Tetragonal SrCd2Sn2 from first principles

This crystal was built from SrCd2Ge2 (I4/mmm) by replacing Ge by Sn.

The geometry is from PBEsol (our DFT code, 420 eV cutoff) under symmetry constraints. Values from the machine-learned potential MACE-MPA-0 follow a separate relaxation.

Computing times, on virtual CPUs of a shared AMD EPYC server
Method | k-points | One run
PBEsol (our DFT code) | 8×8×8 | 27 s on 1 CPU
r2SCAN (our DFT code) | 8×8×8 | 58 s on 1 CPU
MS-B86bl (VASP) | 8×8×8 | not given
HSE06 (our DFT code) | 7×7×7 | 83 s on 6 CPUs
MACE-MPA-0 | n/a | under 1 s on 1 CPU
One run is the wall time to compute the 5-atom cell from scratch, at fixed geometry with those k-points, plus any analysis of its bands, orbitals and charges, which differs between methods.

A machine-learned potential finds that this structure, once disturbed, distorts and gains at least 12 meV per atom. The plasma energy is the unscreened one, from the bands' slopes on the Fermi surface, which was sampled on a fine grid of its own, and not on the k-mesh. It is not the plasmon's energy, which is shifted by transitions between bands. Among metals that have been measured, Drude fits to optical data mostly come within 10% of such values for simple and noble metals. They are up to about 40% lower for transition metals and their compounds, and lower still for strongly correlated ones. The mean over directions is a root mean square. The product ρλ of resistivity and mean free path follows from the Fermi surface alone, which was sampled on a fine grid of its own, and not on the k-mesh. It assumes one mean free path λ for all electrons, and gives neither ρ nor λ by itself. The smaller it is, the less resistivity a thin film's or wire's surfaces add. As a guide to real films it is rough: among metals that have been measured, fits to resistivity against thickness match it for some, and are larger for most, at times tenfold. The mean over directions is a harmonic one, and can be far from the value in any one direction: here the values in the basal plane and along c differ by a factor of up to 1.6.

The crystal is tetragonal (I4/mmm). Its primitive cell in extended XYZ format, in Å:
5
Lattice="0 -4.7065 0 -4.7065 0 0 2.3533 -2.3533 -6.23" pbc="T T T"
Sn -2.353 -2.353 -1.424
Sn 0 -4.707 -4.806
Sr 0 0 0
Cd -2.353 -4.707 -3.115
Cd 0 -2.353 -3.115

Property | Method and value
Formation energy (eV/atom) | PBEsol gives −0.345, MACE-MPA-0 gives −0.332
Volume per atom (Å³) | PBEsol gives 27.60, MACE-MPA-0 gives 28.91
Drude plasma energy (mean over directions), in eV | PBEsol gives 4.35
Resistivity times mean free path, ρλ (mean over directions), in 10⁻¹⁶ Ω m² | PBEsol gives 18.1

It has no band gap in PBEsol. It has none in HSE06 either. r2SCAN in our DFT code disagrees on the resistivity times mean free path, ρλ (mean over directions), giving 26.7 × 10⁻¹⁶ Ω m².

At 0 K, PBEsol finds it unstable, with imaginary vibration at the zone centre (down to 36i cm⁻¹).